Crystal record: MgWRh2 (P4/mmm)

The starting structure is a calculated one from the Alexandria database (agm003186608).

How was it computed?
Our DFT code relaxed the cell in PBEsol, with our DFT code's soft PAW datasets, plane waves to 420 eV, Gaussian smearing of 0.1 eV. A copy was also relaxed with the machine-learned potential PET-OMat-S.

Computing times, on virtual CPUs of a shared AMD EPYC server
Method | k-points | One run
PBEsol (our DFT code) | 14×14×6 | 29 s on 1 CPU
r2SCAN (our DFT code) | 14×14×6 | 21 s on 1 CPU
TM (VASP) | 14×14×6 | not given
HSE06 (our DFT code) | 11×11×5 | 27 s on 4 CPUs
PET-OMat-S | n/a | under 1 s on 1 CPU
PBEsol+DMFT (w2dynamics) | 18×18×8 | not given
One run is the wall time to compute the 4-atom cell from scratch, at fixed geometry with those k-points, plus any analysis of its bands, orbitals and charges, which differs between methods. DMFT's k-points and times are for primitive cells, which can have fewer atoms, and one run covers its bands and all the iterations of its loop.

The plasma energy is the unscreened one, from the bands' slopes on the Fermi surface, which was sampled on a fine grid of its own, and not on the k-mesh. It is not the plasmon's energy, which is shifted by transitions between bands. Among metals that have been measured, Drude fits to optical data mostly come within 10% of such values for simple and noble metals. They are up to about 40% lower for transition metals and their compounds, and lower still for strongly correlated ones. The mean over directions is a root mean square. Spin-orbit coupling can matter with W: in tests on metals with 5d elements, it lowered the plasma energy by 5% typically and 17% at most. The product ρλ of resistivity and mean free path follows from the Fermi surface alone, which was sampled on a fine grid of its own, and not on the k-mesh. It assumes one mean free path λ for all electrons, and gives neither ρ nor λ by itself. The smaller it is, the less resistivity a thin film's or wire's surfaces add. As a guide to real films it is rough: among metals that have been measured, fits to resistivity against thickness match it for some, and are larger for most, at times tenfold. The mean over directions is a harmonic one. Spin-orbit coupling can matter with W: in tests on W and Pt, it raised ρλ by 10 to 25%.

Where are the atoms?
The crystal is tetragonal (P4/mmm). Its primitive cell in POSCAR format:
MgWRh2
1.0
2.8454 0 0
0 2.8454 0
0 0 7.2218
Mg Rh W
1 2 1
Direct
0 0 0
0.5 0.5 0.2562
0.5 0.5 0.7438
0 0 0.5

What does the calculation predict?
Method | Formation energy (eV/atom) | Volume per atom (Å³) | Drude plasma energy (mean over directions), in eV | Resistivity times mean free path, ρλ (mean over directions), in 10⁻¹⁶ Ω m²
PBEsol | −0.323 | 14.62 | 6.45 | 7.62
PET-OMat-S | −0.341 | 15.09 | n/a | n/a

It has no band gap in PBEsol, and the states at the Fermi level are mainly Rh d and W d. It has none in HSE06 either. Dynamical mean-field theory (PBEsol+DMFT in w2dynamics; U = 4.5 eV and J = 0.67 eV on Rh d) describes the paramagnet at 600 K. Such results depend on U and J. The paramagnet is a Fermi liquid. It has a mass enhancement of 1.1 and no large unscreened d moment.

What is known of its stability?
At 0 K, PBEsol finds an imaginary vibration in a supercell of 576 atoms, which may only come from too few k-points, though PBEsol in the program VASP finds no imaginary vibration at the zone centre.